Relaxed structures: NiO2

In NiO2, one Ni atom in 9 was replaced by P or In. All runs used one cell of 27 atoms, in which the atoms and the lattice relaxed.

P substituting for Ni in NiO2 (P-3m1), 1 in 9, relaxed in r2SCAN+D3(BJ):
{"group": "R-3m", "cell": {"a": 8.283, "c": 13.178}, "sites": [["Ni", "6c", 0, 0, 0.3316], ["Ni", "18f", 0, 0.3311, 0], ["O", "18h", 0.1008, 0.2016, 0.9294], ["O", "18h", 0.108, 0.554, 0.928], ["O", "18h", 0.111, 0.5555, 0.2634], ["P", "3a", 0, 0, 0]]}

P substituting for Ni in NiO2 (P-3m1), 1 in 9, relaxed in rVV10:
{"group": "R-3m", "cell": {"a": 8.482, "c": 12.924}, "sites": [["Ni", "6c", 0, 0, 0.3312], ["Ni", "18f", 0, 0.3309, 0], ["O", "18h", 0.1004, 0.2008, 0.9269], ["O", "18h", 0.1077, 0.5538, 0.9256], ["O", "18h", 0.1108, 0.5554, 0.2615], ["P", "3a", 0, 0, 0]]}

P substituting for Ni in NiO2 (P-3m1), 1 in 9, relaxed in r2SCAN+rVV10:
{"group": "R-3m", "cell": {"a": 8.28, "c": 13.037}, "sites": [["Ni", "6c", 0, 0, 0.3315], ["Ni", "18f", 0, 0.3311, 0], ["O", "18h", 0.1009, 0.2017, 0.9286], ["O", "18h", 0.108, 0.554, 0.9271], ["O", "18h", 0.111, 0.5555, 0.2625], ["P", "3a", 0, 0, 0]]}

In substituting for Ni in NiO2 (P-3m1), 1 in 9, spin-polarized, relaxed in r2SCAN+D3(BJ):
{"group": "R-3m", "cell": {"a": 8.506, "c": 12.993}, "sites": [["In", "3a", 0, 0, 0], ["Ni", "6c", 0, 0, 0.3341], ["Ni", "18f", 0, 0.3394, 0], ["O", "18h", 0.0814, 0.5407, 0.5919], ["O", "18h", 0.1095, 0.219, 0.2621], ["O", "18h", 0.1099, 0.2198, 0.5944]]}

In substituting for Ni in NiO2 (P-3m1), 1 in 9, spin-polarized, relaxed in rVV10:
{"group": "R-3m", "cell": {"a": 8.717, "c": 12.751}, "sites": [["In", "3a", 0, 0, 0], ["Ni", "6c", 0, 0, 0.3347], ["Ni", "18f", 0, 0.3394, 0], ["O", "18h", 0.0813, 0.5407, 0.5901], ["O", "18h", 0.1093, 0.2186, 0.2602], ["O", "18h", 0.1099, 0.2198, 0.5917]]}

In substituting for Ni in NiO2 (P-3m1), 1 in 9, spin-polarized, relaxed in r2SCAN+rVV10:
{"group": "R-3m", "cell": {"a": 8.502, "c": 12.837}, "sites": [["In", "3a", 0, 0, 0], ["Ni", "6c", 0, 0, 0.3341], ["Ni", "18f", 0, 0.3394, 0], ["O", "18h", 0.0814, 0.5407, 0.5909], ["O", "18h", 0.1095, 0.219, 0.2612], ["O", "18h", 0.1099, 0.2198, 0.5934]]}
